Relaxed structures: SrTl2SnCl6

In SrTl2SnCl6, one Cl atom in 18 (site 2 of 2) was replaced by Se or Br. All runs used one cell of 30 atoms, in which the atoms and the lattice relaxed.

SrTl2SnCl6 (R3), relaxed in HSE06:
{"group": "R3", "cell": {"a": 7.803, "c": 19.404}, "sites": [["Cl", "9b", 0.0234, 0.4133, 0.5453], ["Cl", "9b", 0.0245, 0.6022, 0.0425], ["Sn", "3a", 0, 0, 0.2855], ["Sr", "3a", 0, 0, 0.783], ["Tl", "3a", 0, 0, 0.5034], ["Tl", "3a", 0, 0, 0.9994]]}

SrTl2SnCl6 (R3), relaxed in r2SCAN:
{"group": "R3", "cell": {"a": 7.817, "c": 18.781}, "sites": [["Cl", "9b", 0.0279, 0.6049, 0.0413], ["Cl", "9b", 0.0299, 0.4116, 0.5461], ["Sn", "3a", 0, 0, 0.2825], ["Sr", "3a", 0, 0, 0.7805], ["Tl", "3a", 0, 0, 0.0033], ["Tl", "3a", 0, 0, 0.5059]]}

SrTl2SnCl6 (R3), relaxed in r2SCAN+rVV10 (doubtful: it relaxed to a cell whose proportions differ from the given one's by over 8%):
{"group": "R3", "cell": {"a": 7.86, "c": 17.583}, "sites": [["Cl", "9b", 0.0352, 0.61, 0.039], ["Cl", "9b", 0.0361, 0.2918, 0.8809], ["Sn", "3a", 0, 0, 0.2748], ["Sr", "3a", 0, 0, 0.7748], ["Tl", "3a", 0, 0, 0.0128], ["Tl", "3a", 0, 0, 0.5124]]}

Se substituting for Cl (site 2 of 2) in SrTl2SnCl6 (R3), 1 in 18, spin-polarized, relaxed in HSE06:
30
Lattice="-7.8634 0.0161 -0.1233 3.9453 -6.7269 0.1002 0.2989 -0.1041 19.0112" pbc="T T T"
Tl 3.899 -6.653 0.283
Cl -3.291 -0.075 0.777
Cl -2.532 -3.739 0.875
Cl -6.146 -2.648 0.886
Sr -0.121 -4.438 2.304
Cl -2.085 -6.312 3.503
Tl -4.231 -2.388 3.532
Cl 1.968 -5.058 4.181
Cl -0.865 -2.243 4.15
Sn -7.709 -0.12 5.339
Cl -3.154 -4.459 6.551
Tl 0.239 -4.328 6.705
Se -6.164 -1.55 6.793
Cl -1.902 -0.269 7.216
Sr -3.607 -2.288 8.398
Tl -7.486 -0.26 9.438
Cl -5.103 -4.013 10.14
Cl -1.359 -2.904 10.07
Cl -4.348 -0.28 10.319
Sn 0.363 -4.624 11.785
Tl -3.632 -2.416 12.581
Cl 1.828 -6.258 13.477
Cl -1.834 -5.014 13.485
Cl 1.079 -2.476 13.495
Sr -7.574 -0.072 14.82
Tl 0.298 -4.565 16.015
Cl -4.473 -4.725 16.723
Cl -1.174 -1.814 16.75
Cl -5.419 -0.38 16.712
Sn -3.668 -2.263 18.132

Se substituting for Cl (site 2 of 2) in SrTl2SnCl6 (R3), 1 in 18, spin-polarized, relaxed in PBEsol:
30
Lattice="-7.716 -0.0067 -0.0321 3.8529 -6.596 -0.0057 0.0817 0.0637 18.775" pbc="T T T"
Tl 3.842 -6.586 0.133
Cl -2.474 -3.815 0.857
Cl -5.975 -2.594 0.859
Cl -3.137 -0.213 0.884
Sr -0.017 -4.401 2.171
Tl -3.946 -2.269 3.237
Cl -1.718 -6.126 3.747
Cl -0.792 -2.198 3.908
Cl 2.195 -4.956 3.953
Sn 0.076 -0.103 5.409
Tl -0.014 -4.353 6.213
Cl -3.169 -4.497 6.816
Se -6.42 -1.725 6.99
Cl -2.109 -0.238 6.975
Sr -3.738 -2.138 8.341
Tl -7.548 -0.05 9.345
Cl -5.21 -3.783 10.15
Cl -1.577 -2.541 10.164
Cl -4.504 -0.075 10.17
Sn 0.121 -4.339 11.578
Tl -3.767 -2.159 12.433
Cl 1.504 -6.018 13.337
Cl -2.052 -4.703 13.338
Cl 0.87 -2.291 13.344
Sr -3.769 -6.529 14.704
Tl 0.087 -4.341 15.666
Cl -4.62 -4.526 16.567
Cl -1.259 -1.652 16.595
Cl -5.483 -0.214 16.599
Sn -3.77 -2.127 17.848

Se substituting for Cl (site 2 of 2) in SrTl2SnCl6 (R3), 1 in 18, spin-polarized, relaxed in r2SCAN:
30
Lattice="-7.8614 0.008 -0.1594 3.9376 -6.7088 0.1215 0.394 -0.1156 18.4872" pbc="T T T"
Tl 3.868 -6.641 0.386
Cl -3.296 -0.102 0.744
Cl -2.569 -3.739 0.815
Cl -6.168 -2.666 0.789
Sr -0.158 -4.429 2.24
Cl -2.134 -6.367 3.265
Tl -4.248 -2.384 3.419
Cl 1.944 -5.045 4.098
Cl -0.908 -2.234 4.052
Sn 0.154 -0.106 5.292
Cl -3.074 -4.397 6.214
Se -6.122 -1.502 6.579
Tl 0.257 -4.265 6.659
Cl -1.828 -0.158 7.123
Sr -3.551 -2.267 8.079
Tl -7.437 -0.3 9.285
Cl -1.298 -2.943 9.719
Cl -4.966 -4.056 9.806
Cl -4.314 -0.345 10.062
Sn 0.455 -4.646 11.42
Tl -3.543 -2.453 12.261
Cl 1.906 -6.279 13.086
Cl -1.719 -5.003 13.108
Cl 1.182 -2.495 13.092
Sr -7.478 -0.096 14.344
Tl 0.382 -4.572 15.632
Cl -4.421 -4.749 16.244
Cl -1.043 -1.846 16.287
Cl -5.357 -0.344 16.257
Sn -3.592 -2.277 17.564

Se substituting for Cl (site 2 of 2) in SrTl2SnCl6 (R3), 1 in 18, spin-polarized, relaxed in r2SCAN+rVV10 (doubtful: it relaxed to a cell whose proportions differ from the given one's by over 8%):
30
Lattice="-7.8487 -0.088 -0.3063 3.8496 -6.7074 0.2093 0.7648 -0.1587 17.3819" pbc="T T T"
Tl 3.744 -6.619 0.385
Cl -2.504 -3.867 0.53
Cl -3.312 -0.087 0.502
Cl 1.561 -2.718 0.829
Sr -0.243 -4.47 2.165
Cl -2.245 -6.509 2.904
Tl -4.313 -2.493 3.117
Cl 1.979 -5.118 3.867
Cl -0.984 -2.211 3.889
Sn 0.196 -0.081 5.037
Cl -3.01 -4.484 5.747
Se -5.977 -1.618 6.061
Tl 0.279 -4.213 6.404
Cl 2.116 -6.716 7.144
Sr -3.385 -2.304 7.592
Tl -7.256 -0.463 8.812
Cl -1.085 -2.928 9.142
Cl -4.401 -4.221 9.408
Cl -4.283 -0.612 9.663
Sn 0.733 -4.787 10.585
Tl -3.323 -2.536 11.92
Cl 1.357 -2.703 12.236
Cl 2.042 -6.357 12.333
Cl -1.333 -4.944 12.318
Sr -7.086 -0.21 13.021
Cl -4.056 -4.784 14.925
Tl 0.632 -4.631 14.925
Cl -4.978 -0.593 14.901
Cl -0.752 -1.794 15.098
Sn -3.24 -2.377 16.285

Br substituting for Cl (site 2 of 2) in SrTl2SnCl6 (R3), 1 in 18, relaxed in HSE06:
30
Lattice="-7.8442 0.0235 -0.0382 3.9425 -6.7663 0.0327 0.0959 -0.0395 19.4498" pbc="T T T"
Cl -2.468 -3.85 0.791
Cl -6.1 -2.645 0.792
Cl -3.241 -0.123 0.778
Sr -0.031 -4.472 2.232
Tl -3.97 -2.229 3.27
Cl -1.512 -6.21 4.014
Cl 2.165 -4.924 4.084
Cl -0.812 -2.389 4.108
Sn 3.887 -6.761 5.526
Tl -0.03 -4.616 6.425
Br -6.301 -1.727 7.213
Cl -3.174 -4.67 7.294
Cl -2.134 -0.429 7.326
Sr -3.763 -2.294 8.821
Tl -7.725 -0.002 9.737
Cl -4.604 -0.198 10.641
Cl -5.2 -3.997 10.675
Cl -1.571 -2.643 10.658
Sn 0.132 -4.542 12.085
Tl -3.812 -2.278 12.999
Cl 1.581 -6.177 13.842
Cl -2.035 -4.959 13.823
Cl 0.82 -2.454 13.831
Sr -3.809 -6.768 15.232
Tl 0.108 -4.528 16.308
Cl -4.594 -4.678 17.081
Cl -1.354 -1.733 17.084
Cl -5.565 -0.384 17.068
Sn -3.836 -2.25 18.49
Tl 4.017 -6.781 19.47

Br substituting for Cl (site 2 of 2) in SrTl2SnCl6 (R3), 1 in 18, relaxed in PBEsol:
30
Lattice="-7.7155 0.0246 -0.0386 3.879 -6.65 0.0335 0.0973 -0.0413 19.0202" pbc="T T T"
Cl -2.474 -3.819 0.787
Cl -6.006 -2.542 0.788
Cl -3.132 -0.147 0.787
Sr -0.031 -4.394 2.155
Tl -3.898 -2.195 3.154
Cl -1.464 -6.136 3.922
Cl 2.14 -4.799 3.994
Cl -0.844 -2.384 4.039
Sn 3.829 -6.642 5.376
Tl -0.025 -4.542 6.251
Cl -3.079 -4.601 7.13
Br -6.218 -1.734 7.05
Cl -2.1 -0.357 7.201
Sr -3.696 -2.25 8.616
Tl -7.599 0 9.465
Cl -4.583 -0.214 10.432
Cl -5.077 -3.963 10.454
Cl -1.535 -2.543 10.453
Sn 0.131 -4.463 11.793
Tl -3.747 -2.236 12.706
Cl -2.006 -4.811 13.545
Cl 0.867 -2.432 13.55
Cl 1.513 -6.107 13.561
Sr -3.744 -6.65 14.879
Tl 0.11 -4.45 15.912
Cl -4.565 -4.621 16.731
Cl -1.284 -1.736 16.729
Cl -5.468 -0.327 16.712
Sn -3.771 -2.212 18.049
Tl 3.954 -6.67 19.04

Br substituting for Cl (site 2 of 2) in SrTl2SnCl6 (R3), 1 in 18, relaxed in r2SCAN:
30
Lattice="-7.8619 0.0252 -0.0422 3.9528 -6.7795 0.0367 0.109 -0.0467 18.8005" pbc="T T T"
Tl 3.928 -6.748 0.106
Cl -2.511 -3.843 0.734
Cl -6.09 -2.618 0.739
Cl -3.237 -0.153 0.721
Sr -0.034 -4.477 2.081
Tl -3.989 -2.238 3.23
Cl -1.488 -6.229 3.843
Cl 2.151 -4.912 3.929
Cl -0.852 -2.446 3.968
Sn 3.896 -6.777 5.287
Tl -0.033 -4.635 6.239
Br -6.298 -1.738 6.915
Cl -3.183 -4.687 6.993
Cl -2.122 -0.406 7.072
Sr -3.762 -2.302 8.505
Tl -7.729 -0.008 9.44
Cl -1.579 -2.57 10.345
Cl -4.666 -0.264 10.333
Cl -5.109 -4.039 10.368
Sn 0.15 -4.555 11.644
Tl -3.803 -2.285 12.664
Cl 1.558 -6.184 13.381
Cl -1.994 -4.94 13.36
Cl 0.853 -2.499 13.365
Sr -3.803 -6.782 14.671
Tl 0.121 -4.538 15.849
Cl -4.634 -4.744 16.529
Cl -1.282 -1.751 16.525
Cl -5.595 -0.322 16.515
Sn -3.832 -2.254 17.805

Br substituting for Cl (site 2 of 2) in SrTl2SnCl6 (R3), 1 in 18, relaxed in r2SCAN+rVV10 (doubtful: it relaxed to a cell whose proportions differ from the given one's by over 8%):
30
Lattice="-7.8965 0.0163 -0.054 3.9625 -6.8119 0.041 0.1447 -0.0445 17.5736" pbc="T T T"
Tl 3.933 -6.765 0.271
Cl -2.597 -3.843 0.624
Cl -6.077 -2.592 0.625
Cl -3.24 -0.216 0.607
Sr -0.045 -4.495 1.769
Tl -4.033 -2.26 3.148
Cl -1.459 -6.247 3.528
Cl 2.119 -4.918 3.622
Cl -0.891 -2.528 3.678
Sn 3.894 -6.813 4.81
Tl -0.055 -4.653 5.911
Cl -3.234 -4.714 6.436
Br -6.306 -1.762 6.389
Cl -2.122 -0.391 6.571
Sr -3.761 -2.322 7.942
Tl -7.733 -0.024 8.867
Cl -4.944 -4.108 9.828
Cl -1.586 -2.462 9.769
Cl -4.759 -0.371 9.774
Sn 0.19 -4.586 10.768
Tl -3.785 -2.303 12.11
Cl 1.513 -6.208 12.507
Cl -1.91 -4.909 12.472
Cl 0.911 -2.587 12.485
Sr -3.786 -6.819 13.576
Tl 0.153 -4.555 14.952
Cl -4.664 -4.842 15.442
Cl -5.635 -0.238 15.444
Cl -1.159 -1.751 15.455
Sn -3.816 -2.259 16.471
